Relaxed structures: TiNbO4

The amount of N in TiNbO4 was varied, by putting it in place of one O atom (next to 2 Nb and 1 Ti) in cells of 24, 12 and 6 atoms. In each cell the atoms and the lattice relaxed.

TiNbO4 (Imm2), relaxed in r2SCAN (VASP):
{"group": "Imm2", "cell": {"a": 3.913, "b": 6.115, "c": 9.103}, "sites": [["Nb", "2a", 0, 0, 0.6343], ["O", "2a", 0, 0, 0.4151], ["O", "2b", 0, 0.5, 0.0836], ["O", "4d", 0, 0.2512, 0.751], ["Ti", "2b", 0, 0.5, 0.8649]]}

TiNbO4 (Imm2), relaxed in AM05 (SIESTA):
{"group": "Imm2", "cell": {"a": 3.918, "b": 6.103, "c": 9.023}, "sites": [["Nb", "2a", 0, 0, 0.6339], ["O", "2a", 0, 0, 0.4132], ["O", "2b", 0, 0.5, 0.0848], ["O", "4d", 0, 0.2523, 0.7515], ["Ti", "2b", 0, 0.5, 0.8651]]}

N substituting for O (next to 2 Nb and 1 Ti) in TiNbO4 (Imm2), 6.25% N, relaxed in r2SCAN (VASP):
{"group": "Fmm2", "cell": {"a": 7.825, "b": 12.292, "c": 18.031}, "sites": [["N", "4a", 0, 0, 0.1686], ["Nb", "8c", 0, 0.2495, 0.9431], ["Nb", "8d", 0.2444, 0, 0.1916], ["O", "4a", 0, 0, 0.6645], ["O", "8b", 0.25, 0.25, 0.4172], ["O", "8c", 0, 0.1247, 0.5002], ["O", "8c", 0, 0.1274, 0.0032], ["O", "8c", 0, 0.248, 0.3323], ["O", "8d", 0.2487, 0, 0.5799], ["O", "16e", 0.2452, 0.1262, 0.7504], ["Ti", "4a", 0, 0, 0.0601], ["Ti", "4a", 0, 0, 0.5571], ["Ti", "8b", 0.25, 0.25, 0.3065]]}

N substituting for O (next to 2 Nb and 1 Ti) in TiNbO4 (Imm2), 6.25% N, relaxed in PBEsol (VASP):
{"group": "Fmm2", "cell": {"a": 7.805, "b": 12.264, "c": 17.935}, "sites": [["N", "4a", 0, 0, 0.169], ["Nb", "8c", 0, 0.2494, 0.943], ["Nb", "8d", 0.2447, 0, 0.1914], ["O", "4a", 0, 0, 0.665], ["O", "8b", 0.25, 0.25, 0.4176], ["O", "8c", 0, 0.1245, 0.5001], ["O", "8c", 0, 0.1274, 0.0035], ["O", "8c", 0, 0.2487, 0.332], ["O", "8d", 0.2485, 0, 0.5795], ["O", "16e", 0.2459, 0.1265, 0.7502], ["Ti", "4a", 0, 0, 0.0605], ["Ti", "4a", 0, 0, 0.5572], ["Ti", "8b", 0.25, 0.25, 0.3066]]}

N substituting for O (next to 2 Nb and 1 Ti) in TiNbO4 (Imm2), 6.25% N, relaxed in AM05 (SIESTA):
{"group": "Fmm2", "cell": {"a": 7.827, "b": 12.269, "c": 17.915}, "sites": [["N", "4a", 0, 0, 0.1693], ["Nb", "8c", 0, 0.2494, 0.943], ["Nb", "8d", 0.2447, 0, 0.1913], ["O", "4a", 0, 0, 0.6648], ["O", "8b", 0.25, 0.25, 0.4175], ["O", "8c", 0, 0.1241, 0.5004], ["O", "8c", 0, 0.1272, 0.004], ["O", "8c", 0, 0.2486, 0.3316], ["O", "8d", 0.2486, 0, 0.5791], ["O", "16e", 0.2457, 0.1269, 0.7504], ["Ti", "4a", 0, 0, 0.0604], ["Ti", "4a", 0, 0, 0.557], ["Ti", "8b", 0.25, 0.25, 0.3064]]}

N substituting for O (next to 2 Nb and 1 Ti) in TiNbO4 (Imm2), 12.5% N, relaxed in r2SCAN (VASP):
12
Lattice="-1.9508 3.0836 -4.4721 1.9508 -3.0836 -4.4721 -3.912 -6.1738 0" pbc="T T T"
Nb -1.996 -4.646 -7.733
O -1.898 -3.076 -6.718
O -1.903 -6.148 -6.639
Ti -1.955 -1.544 -5.712
O -3.895 -1.604 -5.281
O -0.014 -1.485 -5.281
O -1.955 -1.544 -3.771
N -1.96 -7.715 -3.684
Nb 0.037 -1.526 -3.261
O -0.061 -3.096 -2.246
O -0.056 -0.024 -2.167
Ti -3.911 -4.631 -1.17

N substituting for O (next to 2 Nb and 1 Ti) in TiNbO4 (Imm2), 12.5% N, relaxed in PBEsol (VASP):
12
Lattice="-1.9461 3.0805 -4.4412 1.9461 -3.0805 -4.4412 -3.9042 -6.1685 0" pbc="T T T"
Nb -1.99 -4.642 -7.682
O -1.899 -3.071 -6.674
O -1.905 -6.143 -6.59
Ti -1.951 -1.543 -5.674
O -3.886 -1.599 -5.253
O -0.015 -1.488 -5.253
N -1.957 -7.708 -3.652
O -1.951 -1.543 -3.736
Nb 0.035 -1.524 -3.241
O -0.056 -3.096 -2.233
O -0.05 -0.024 -2.149
Ti -3.903 -4.627 -1.158

N substituting for O (next to 2 Nb and 1 Ti) in TiNbO4 (Imm2), 12.5% N, relaxed in AM05 (SIESTA):
12
Lattice="-1.9512 3.0846 -4.4295 1.9512 -3.0846 -4.4295 -3.9164 -6.1782 0" pbc="T T T"
Nb -1.996 -4.651 -7.662
O -1.901 -3.071 -6.657
O -1.907 -6.153 -6.562
Ti -1.956 -1.546 -5.664
O -3.898 -1.606 -5.247
O -0.015 -1.485 -5.247
O -1.956 -1.546 -3.729
N -1.963 -7.719 -3.637
Nb 0.034 -1.525 -3.232
O -0.06 -3.105 -2.227
O -0.054 -0.023 -2.132
Ti -3.915 -4.635 -1.157

N substituting for O (next to 2 Nb and 1 Ti) in TiNbO4 (Imm2), 25% N, relaxed in r2SCAN (VASP):
6
Lattice="3.8836 0 0 1.9418 3.1347 -4.4065 -1.9418 3.1347 4.4065" pbc="T T T"
O 3.884 3.181 -2.132
Ti 3.884 1.567 -1.189
O 1.942 1.567 -0.875
N 0 1.567 0.703
Nb 1.942 1.567 1.217
O 1.942 3.088 2.275

N substituting for O (next to 2 Nb and 1 Ti) in TiNbO4 (Imm2), 25% N, relaxed in PBEsol (VASP):
6
Lattice="3.8822 0 0 1.9411 3.1369 -4.3583 -1.9411 3.1369 4.3583" pbc="T T T"
O 3.882 3.183 -2.106
Ti 3.882 1.568 -1.176
O 1.941 1.568 -0.878
N 0 1.568 0.707
Nb 1.941 1.568 1.2
O 1.941 3.091 2.252

N substituting for O (next to 2 Nb and 1 Ti) in TiNbO4 (Imm2), 25% N, relaxed in AM05 (SIESTA):
6
Lattice="3.8911 0 0 1.9456 3.1479 -4.3407 -1.9456 3.1479 4.3407" pbc="T T T"
O 3.891 3.196 -2.089
Ti 3.891 1.574 -1.178
O 1.946 1.574 -0.886
N 0 1.574 0.704
Nb 1.946 1.574 1.197
O 1.946 3.1 2.252
